Relaxed structures from a DFT study of interstitial F in BeO (P63mc)

They can include metastable forms and reference structures, such as a clean host or a free molecule. Learned potentials proposed many of the starting structures, and made any amorphous part.

A periodic cell (Be52FO52, charge +1), relaxed in DD-RSH-CAM:
105
Lattice="6.7271 6.991 0 -2.6908 9.3213 0 4.0363 2.3303 8.741" pbc="T T T"
Be 0.053 1.356 0.001
O 5.941 10.54 1.111
O 1.494 3.848 1.603
O 4.067 3.889 1.614
O -0.006 6.17 1.627
O 2.699 6.209 1.614
O 5.372 6.243 1.612
O 6.822 8.423 1.605
O -1.311 8.501 1.616
O 1.354 8.516 1.617
O 4.041 8.572 1.623
O 0.007 10.844 1.614
O 2.581 10.867 1.626
O 3.991 13.299 1.627
O 4.89 11.153 1.756
Be 4.048 5.439 2.147
Be 6.975 9.949 2.126
Be 2.777 3.075 2.158
Be 1.368 5.412 2.158
Be 0.026 7.739 2.154
Be 2.696 7.749 2.152
Be 5.391 7.774 2.158
Be -1.287 10.022 2.165
Be 1.309 10.069 2.162
Be 3.84 10.064 2.233
Be 2.681 12.443 2.157
Be 5.317 12.605 2.233
Be 4.022 14.802 2.154
O 6.742 10.084 3.732
O 2.713 3.083 3.799
O 1.361 5.421 3.8
O 4.051 5.428 3.804
O 2.703 7.75 3.803
O 8.094 7.748 3.808
O 0.018 7.752 3.801
O 5.394 7.77 3.795
O 1.346 10.077 3.813
O 4.005 10.072 3.839
O 2.706 12.415 3.803
O 5.386 12.46 3.838
O 4.05 14.765 3.802
Be 1.363 3.869 4.317
Be 4.053 3.858 4.312
Be 2.701 6.203 4.318
Be 5.41 6.218 4.309
Be 1.354 8.53 4.337
Be 4.043 8.526 4.347
Be 6.744 8.528 4.326
Be 0.013 10.854 4.345
Be 5.38 10.87 4.307
Be 6.743 13.204 4.348
Be 5.403 15.522 4.341
Be 2.682 10.863 4.36
Be 4.035 13.213 4.354
O 4.056 3.854 5.959
O 2.724 6.187 5.999
O 5.418 6.208 5.955
O 1.362 8.532 5.985
O 4.056 8.521 5.991
O 6.743 8.537 5.977
O 9.431 8.535 5.992
O 2.703 10.858 5.997
O 5.4 10.857 5.966
O 8.087 10.858 5.968
O 4.047 13.195 5.992
O 6.746 13.195 5.987
O 5.405 15.524 5.989
Be 4.096 5.403 6.336
Be 2.703 3.092 6.502
Be 2.705 7.771 6.493
Be 5.405 7.756 6.505
Be 8.089 7.758 6.514
Be 1.356 10.087 6.521
Be 4.057 10.078 6.513
Be 6.741 10.086 6.511
Be 2.717 12.4 6.511
Be 5.396 12.409 6.507
Be 8.07 12.404 6.488
Be 4.075 14.743 6.507
Be 6.747 14.748 6.518
F 4.277 5.303 7.984
O 2.684 7.782 8.149
O 8.047 12.421 8.145
O 6.786 5.417 8.165
O 5.401 7.731 8.173
O 8.087 7.762 8.171
O 4.063 10.058 8.171
O 6.752 10.086 8.169
O 9.446 10.108 8.172
O 2.727 12.379 8.165
O 5.388 12.399 8.16
O 6.75 14.748 8.179
O 8.08 17.092 8.171
Be 9.216 13.314 8.613
Be 5.57 6.251 8.735
Be 4.051 8.515 8.715
Be 6.752 8.547 8.706
Be 9.42 8.535 8.705
Be 2.728 10.825 8.706
Be 5.398 10.848 8.704
Be 8.083 10.877 8.713
Be 4.066 13.171 8.706
Be 6.681 13.197 8.714
Be 5.427 15.531 8.706
Be 8.056 15.571 8.718

A periodic cell (Be52FO52, net moment 1 μB), relaxed in DD-RSH-CAM:
105
Lattice="6.7271 6.991 0 -2.6908 9.3213 0 4.0363 2.3303 8.741" pbc="T T T"
Be 1.375 8.546 0.007
Be 4.07 8.531 0.012
Be 0.004 10.866 0.001
Be 2.706 10.878 0.007
Be 5.384 10.887 0.001
Be 4.03 13.235 0.013
O 4.809 5.942 1.113
O 3.974 3.797 1.648
O 1.351 3.907 1.648
O -1.2 8.525 1.644
O 6.784 8.669 1.639
O -0.017 6.215 1.655
O 2.574 6.211 1.655
O 4.092 8.547 1.678
O 1.407 8.555 1.654
O 0.009 10.856 1.654
O 2.71 10.886 1.656
O 5.383 10.899 1.656
O 4.042 13.251 1.679
Be 2.669 3.07 2.186
Be 3.852 5.336 2.154
Be 1.303 5.444 2.191
Be 0.09 7.765 2.183
Be 2.724 7.759 2.191
Be -1.318 10.099 2.186
Be 1.368 10.102 2.188
Be 4.043 10.121 2.194
Be 6.756 10.164 2.181
Be 2.683 12.446 2.191
Be 5.383 12.431 2.195
F 6.097 6.615 2.251
Be 5.479 8.001 2.317
Be 4.296 14.715 2.324
O 2.694 3.11 3.84
O 1.357 5.443 3.847
O 4.062 5.454 3.786
O 0.045 7.765 3.84
O 2.716 7.778 3.841
O 8.078 7.766 3.844
O 1.358 10.104 3.84
O 4.042 10.123 3.847
O 6.747 10.13 3.84
O 2.703 12.439 3.841
O 5.376 7.873 3.935
O 5.403 12.423 3.85
O 4.128 14.694 3.941
Be 1.358 3.901 4.378
Be 4.054 3.893 4.356
Be 2.707 6.23 4.366
Be 5.418 6.234 4.359
Be 1.371 8.546 4.37
Be 4.03 8.584 4.412
Be 6.743 8.59 4.398
Be 0.011 10.879 4.366
Be 2.699 10.891 4.367
Be 5.399 10.883 4.381
Be 4.066 13.176 4.415
Be 6.749 13.207 4.385
Be 5.433 15.521 4.401
O 4.057 3.901 6.003
O 2.704 6.225 6.019
O 5.394 6.222 6.008
O 1.355 8.548 6.019
O 9.429 8.548 6.016
O 4.025 8.565 6.046
O 6.728 8.57 6.011
O 2.704 10.884 6.016
O 5.397 10.881 6.032
O 8.084 10.887 6.023
O 4.047 13.184 6.049
O 6.74 13.209 6.036
O 5.404 15.519 6.013
Be 2.71 3.136 6.525
Be 4.048 5.452 6.546
Be 5.378 7.779 6.544
Be 8.045 7.75 6.48
Be 1.374 10.096 6.532
Be 4.044 14.748 6.548
Be 2.693 7.778 6.566
Be 4.05 10.11 6.567
Be 6.744 10.109 6.562
Be 2.699 12.428 6.562
Be 5.398 12.427 6.576
Be 8.087 12.435 6.562
Be 6.742 14.761 6.565
O 7.965 7.701 8.055
O 6.71 5.416 8.197
O 4.038 5.453 8.19
O 2.679 7.779 8.216
O 5.356 7.768 8.191
O 4.059 10.103 8.207
O 6.752 10.094 8.214
O 9.441 10.12 8.159
O 2.694 12.425 8.214
O 5.398 12.428 8.221
O 8.086 12.429 8.216
O 6.731 14.767 8.219
O 8.093 17.096 8.174
Be 9.378 8.521 8.471
Be 4.05 3.908 8.731
Be 5.377 6.22 8.732
Be 4.029 8.548 8.739
Be 6.694 8.537 8.717
Be 2.721 10.875 8.74
Be 5.356 15.511 8.713

A periodic cell (Be52FO52, charge -1), relaxed in DD-RSH-CAM:
105
Lattice="6.7271 6.991 0 -2.6908 9.3213 0 4.0363 2.3303 8.741" pbc="T T T"
Be 4.052 8.543 0.002
Be -0.012 10.863 0.003
Be 2.692 10.873 0.002
Be 4.032 13.219 0.007
O 5.217 6.116 1.506
O -1.173 8.453 1.51
O 6.722 8.739 1.507
O 4.011 3.848 1.639
O 1.359 3.911 1.637
O 0.015 6.191 1.637
O 2.662 6.214 1.637
O 1.391 8.54 1.641
O 4.053 8.547 1.65
O 2.692 10.875 1.647
O 5.363 10.916 1.639
O -0.008 10.86 1.653
O 4.028 13.219 1.653
Be 3.993 5.41 2.143
Be 0.048 7.744 2.146
Be 6.725 10.151 2.144
Be 2.679 3.087 2.178
Be 1.346 5.438 2.173
Be 5.443 7.747 2.169
Be 2.715 7.768 2.178
Be -1.393 10.054 2.173
Be 1.344 10.093 2.18
Be 4.043 10.1 2.181
Be 2.688 12.433 2.18
Be 5.372 12.449 2.18
Be 4.026 14.822 2.173
F 6.727 6.991 2.631
O 2.701 3.12 3.834
O 1.345 5.438 3.831
O 4.033 5.44 3.824
O 0.001 7.762 3.825
O 2.674 7.77 3.833
O 1.36 10.097 3.835
O 4.031 10.111 3.835
O 6.732 10.101 3.822
O 2.684 12.415 3.834
O 5.391 12.414 3.836
O 5.296 7.82 3.954
O 8.161 7.813 3.959
O 4.034 14.656 3.955
Be 1.349 3.883 4.357
Be 4.041 3.893 4.357
Be 2.69 6.22 4.355
Be 5.379 6.215 4.394
Be 1.335 8.544 4.359
Be 4.005 8.56 4.396
Be 6.727 8.55 4.394
Be 0.03 10.892 4.4
Be 2.692 10.874 4.362
Be 5.39 10.868 4.357
Be 4.037 13.168 4.4
Be 6.725 13.204 4.361
Be 5.384 15.527 4.397
O 4.042 3.896 6.01
O 2.684 6.223 6.008
O 5.381 6.216 6.035
O 1.334 8.544 6.015
O 4.011 8.552 6.041
O 6.723 8.556 6.035
O 9.439 8.558 6.045
O 2.695 10.873 6.015
O 5.394 10.871 6.011
O 8.075 10.879 6.011
O 4.041 13.175 6.048
O 6.726 13.204 6.021
O 5.386 15.522 6.039
Be 2.699 3.115 6.55
Be 4.034 5.455 6.538
Be 5.374 7.774 6.546
Be 8.069 7.764 6.535
Be 4.046 10.096 6.542
Be 8.073 12.43 6.546
Be 2.678 7.777 6.555
Be 1.35 10.099 6.553
Be 6.735 10.1 6.554
Be 2.691 12.423 6.553
Be 5.385 12.418 6.56
Be 4.034 14.744 6.552
Be 6.726 14.757 6.56
O 6.718 5.423 8.204
O 4.029 5.481 8.156
O 8.04 7.743 8.157
O 2.682 7.778 8.201
O 5.38 7.77 8.194
O 4.077 10.085 8.159
O 6.742 10.099 8.201
O 9.415 10.106 8.178
O 2.691 12.428 8.182
O 5.388 12.423 8.209
O 8.074 12.432 8.199
O 6.726 14.755 8.209
O 8.077 17.082 8.182
Be 4.033 3.932 8.693
Be 5.379 6.221 8.725
Be 4.041 8.544 8.726
Be 6.724 8.54 8.725
Be 9.379 8.521 8.69
Be 2.732 10.853 8.695
Be 5.398 10.87 8.735
Be 9.414 13.221 8.731
Be 5.369 15.525 8.73

A periodic cell (Be52FO52, net moment 1 μB), relaxed in r2SCAN with forces of up to 0.18 eV/Å left:
105
Lattice="6.7271 6.991 0 -2.6908 9.3213 0 4.0363 2.3303 8.741" pbc="T T T"
Be 0.013 6.179 0.003
Be 2.721 6.235 0.003
Be 5.391 6.208 0.007
Be 2.622 10.884 0.006
Be 1.44 13.221 0.003
Be 4.041 13.229 0.004
Be 0.053 1.35 0.096
F 0.782 2.726 0.053
Be 1.649 3.955 0.141
O 0.017 6.204 1.649
O 1.351 8.548 1.641
O 4.051 8.55 1.644
O 5.413 10.861 1.608
O 4.075 3.884 1.663
O 2.712 6.234 1.653
O 5.391 6.2 1.661
O -1.326 8.519 1.659
O 6.717 8.461 1.738
O -0.004 10.879 1.655
O 2.692 10.874 1.659
O 4.057 13.198 1.657
O 1.448 3.953 1.764
Be 2.738 3.105 2.233
Be 4.052 5.434 2.187
Be 1.368 5.471 2.219
Be 5.372 7.743 2.219
Be 0.016 7.757 2.183
Be 2.704 7.79 2.167
Be -1.328 10.068 2.22
Be 1.346 10.098 2.186
Be 4.052 10.092 2.177
Be 6.769 10.084 2.178
Be 2.717 12.422 2.191
Be 5.404 12.421 2.181
Be 4.051 14.748 2.191
O 1.33 5.45 3.836
O 4.04 5.433 3.837
O 0.012 7.767 3.831
O 2.696 7.794 3.802
O 1.351 10.102 3.832
O 4.056 10.092 3.827
O 6.742 10.09 3.837
O 2.715 12.417 3.831
O 5.389 12.416 3.829
O 4.048 14.751 3.838
O 2.71 3.093 3.857
O 5.381 7.755 3.859
O 8.094 7.76 3.857
Be 2.663 6.242 4.298
Be 1.359 3.889 4.369
Be 4.057 3.858 4.356
Be 5.399 6.207 4.366
Be 4.042 8.54 4.37
Be 6.738 8.534 4.377
Be 1.35 8.553 4.361
Be 0.015 10.872 4.394
Be 2.706 10.863 4.364
Be 5.396 10.867 4.368
Be 4.049 13.197 4.371
Be 6.72 13.21 4.371
Be 5.396 15.53 4.373
O 2.597 6.281 5.887
O 4.061 3.855 5.978
O 5.389 6.197 6.02
O 4.049 8.529 6.022
O 6.731 8.538 6.031
O 1.339 8.562 6.007
O 9.427 8.553 6.035
O 2.709 10.851 6.008
O 5.393 10.868 6.019
O 8.079 10.88 6.027
O 4.039 13.2 6.023
O 6.696 13.216 6.012
O 5.394 15.546 6.01
Be 3.98 5.45 6.327
Be 2.678 7.787 6.534
Be 2.703 12.4 6.544
Be 8.033 12.44 6.536
Be 2.712 3.123 6.564
Be 5.388 7.739 6.565
Be 8.086 7.772 6.557
Be 1.352 10.102 6.556
Be 4.053 10.079 6.553
Be 6.735 10.093 6.557
Be 5.374 12.424 6.557
Be 4.069 14.757 6.559
Be 6.731 14.768 6.55
O 3.401 5.535 7.726
O 6.905 5.456 8.195
O 5.413 7.721 8.231
O 2.663 7.822 8.2
O 8.096 7.779 8.213
O 4.068 10.049 8.202
O 6.738 10.091 8.206
O 9.435 10.083 8.23
O 2.726 12.305 8.186
O 5.351 12.412 8.206
O 7.923 12.441 8.207
O 6.766 14.768 8.205
O 8.079 17.088 8.211
Be 2.73 10.809 8.74
Be 5.385 10.862 8.735
Be 8.073 10.893 8.735
Be 4.036 13.193 8.737
Be 9.237 13.284 8.723
